Relaxed structures: Cu7Zn2

Films of Cu7Zn2 with (10-10) faces were cut to different thicknesses. Each has the bulk's composition, and bare surfaces. The in-plane lattice was held at the bulk's, and all atoms relaxed.

The (10-10) surface of Cu7Zn2 (P-62m), 6.0 Å film, relaxed in r2SCAN:
9
Lattice="6.9552 0 0 0 2.5668 0 0 0 17.3139" pbc="T T F"
Zn 0.012 1.283 6.534
Cu 2.233 0 6.605
Cu 4.503 1.283 6.833
Cu 3.513 0 8.657
Cu 5.992 0 8.657
Cu 1.344 1.283 8.657
Cu 4.503 1.283 10.481
Cu 2.233 0 10.709
Zn 0.012 1.283 10.78

The (10-10) surface of Cu7Zn2 (P-62m), 6.0 Å film, relaxed in PBEsol:
9
Lattice="6.9304 0 0 0 2.5554 0 0 0 17.3139" pbc="T T F"
Zn 0.014 1.278 6.535
Cu 2.227 0 6.609
Cu 4.487 1.278 6.837
Cu 3.497 0 8.657
Cu 5.968 0 8.657
Cu 1.335 1.278 8.657
Cu 4.487 1.278 10.477
Cu 2.227 0 10.705
Zn 0.014 1.278 10.779

The (10-10) surface of Cu7Zn2 (P-62m), 12.0 Å film, relaxed in r2SCAN:
18
Lattice="6.9552 0 0 0 2.5668 0 0 0 23.3156" pbc="T T F"
Zn 0.028 1.283 6.475
Cu 2.232 0 6.585
Cu 4.502 1.283 6.83
Cu 5.992 0 8.583
Cu 1.362 1.283 8.647
Cu 3.495 0 8.664
Cu 4.522 1.283 10.487
Zn 6.938 1.283 10.631
Cu 2.226 0 10.812
Cu 5.704 0 12.504
Zn 3.461 1.283 12.685
Cu 1.045 1.283 12.828
Cu 0.018 0 14.651
Cu 2.514 0 14.733
Cu 4.84 1.283 14.669
Cu 1.025 1.283 16.486
Cu 5.709 0 16.73
Zn 3.506 1.283 16.841

The (10-10) surface of Cu7Zn2 (P-62m), 12.0 Å film, relaxed in PBEsol:
18
Lattice="6.9304 0 0 0 2.5554 0 0 0 23.3156" pbc="T T F"
Zn 0.029 1.278 6.491
Cu 2.227 0 6.601
Cu 4.486 1.278 6.844
Cu 5.97 0 8.593
Cu 3.482 0 8.677
Cu 1.355 1.278 8.655
Cu 4.507 1.278 10.493
Zn 6.914 1.278 10.634
Cu 2.217 0 10.816
Cu 5.682 0 12.5
Zn 3.449 1.278 12.682
Cu 1.042 1.278 12.823
Cu 0.017 0 14.639
Cu 2.504 0 14.723
Cu 4.82 1.278 14.661
Cu 1.021 1.278 16.472
Cu 5.692 0 16.714
Zn 3.494 1.278 16.824

The (10-10) surface of Cu7Zn2 (P-62m), 18.0 Å film, relaxed in r2SCAN:
27
Lattice="6.9552 0 0 0 2.5668 0 0 0 29.3173" pbc="T T F"
Zn 0.022 1.283 6.471
Cu 2.223 0 6.574
Cu 4.495 1.283 6.811
Cu 3.493 0 8.645
Cu 5.988 0 8.564
Cu 1.362 1.283 8.635
Cu 4.528 1.283 10.459
Zn 6.942 1.283 10.621
Cu 2.226 0 10.796
Cu 5.705 0 12.49
Zn 3.478 1.283 12.652
Cu 1.047 1.283 12.82
Cu 0.019 0 14.659
Cu 2.511 0 14.659
Cu 4.868 1.283 14.659
Cu 1.047 1.283 16.498
Zn 3.478 1.283 16.665
Cu 5.705 0 16.827
Cu 2.226 0 18.522
Zn 6.942 1.283 18.696
Cu 4.528 1.283 18.858
Cu 3.493 0 20.672
Cu 1.362 1.283 20.683
Cu 5.988 0 20.753
Cu 4.495 1.283 22.507
Cu 2.223 0 22.744
Zn 0.022 1.283 22.846

The (10-10) surface of Cu7Zn2 (P-62m), 18.0 Å film, relaxed in PBEsol:
27
Lattice="6.9304 0 0 0 2.5554 0 0 0 29.3173" pbc="T T F"
Zn 0.023 1.278 6.5
Cu 2.219 0 6.601
Cu 4.479 1.278 6.838
Cu 5.967 0 8.587
Cu 3.481 0 8.67
Cu 1.356 1.278 8.655
Cu 4.513 1.278 10.476
Zn 6.918 1.278 10.636
Cu 2.217 0 10.811
Cu 5.684 0 12.498
Zn 3.465 1.278 12.659
Cu 1.043 1.278 12.827
Cu 0.016 0 14.659
Cu 2.501 0 14.659
Cu 4.848 1.278 14.659
Cu 1.043 1.278 16.49
Zn 3.465 1.278 16.658
Cu 5.684 0 16.82
Cu 2.217 0 18.507
Zn 6.918 1.278 18.681
Cu 4.513 1.278 18.841
Cu 3.481 0 20.648
Cu 5.967 0 20.73
Cu 1.356 1.278 20.663
Cu 4.479 1.278 22.48
Cu 2.219 0 22.716
Zn 0.023 1.278 22.817
